Crystal record: Ca4Zn4SiGe3 (Imm2)

This crystal was modelled from CaZnSi (P63mc) by replacing 75% of the Si by Ge in an ordered pattern.

The geometry is from r2SCAN (500 eV cutoff) under symmetry constraints. Values from the hybrid HSEsol and PBEsol follow a separate relaxation.

Computing times, on virtual CPUs of a shared Intel Xeon server
Method | k-points | One run
r2SCAN | 7×7×7 | 2.3 min on 2 CPUs
PBEsol | 7×7×7 | 4.8 min on 1 CPU
HSEsol | 7×7×7 | 1.8 min on 16 CPUs
One run is the wall time to compute the 12-atom cell from scratch, at fixed geometry with those k-points, plus any analysis of its bands, orbitals and charges, which differs between methods.

HSEsol tends to make a metal's bands too wide and its moments too large, so a GGA is often nearer to measurement. HSEsol is HSE06's screened hybrid on PBEsol in place of PBE. The density of states is a broadened average over interpolated bands, and can be 20% or more from the value at the Fermi level itself.

Property | r2SCAN | HSEsol | PBEsol
Formation energy (eV/atom) | −0.597 | n/a | −0.536
Volume per atom (Å³) | 21.47 | 21.11 | 20.81
Bulk modulus (GPa) | n/a | n/a | 56
Density of states within 0.4 eV of E_F (states/eV per atom) | 0.23 | 0.17 | 0.25
Shear modulus (GPa) | n/a | n/a | 44
Debye temperature from elasticity (K) | n/a | n/a | 375

It has no band gap in r2SCAN, and the states at the Fermi level are mainly Ca d and Zn p. It has none in HSEsol either.

At 0 K, r2SCAN finds no imaginary vibration at the zone centre, though the machine-learned potential PET-OMat-S finds a vibration that is very soft or unstable.

{"space_group": "Imm2 (No. 44)", "abc_angstrom": [4.239, 16.55, 7.345], "angles": [90, 90, 90], "sites": [["Ge", "4d", 0, 0.2498, 0.6666], ["Ge", "2a", 0, 0, 0.3339], ["Si", "2b", 0, 0.5, 0.3329], ["Ca", "4d", 0, 0.3756, 0.9999], ["Ca", "4d", 0, 0.1251, 0.0001], ["Zn", "2b", 0.5, 0, 0.1622], ["Zn", "2a", 0, 0, 0.671], ["Zn", "4d", 0, 0.2498, 0.3335]]}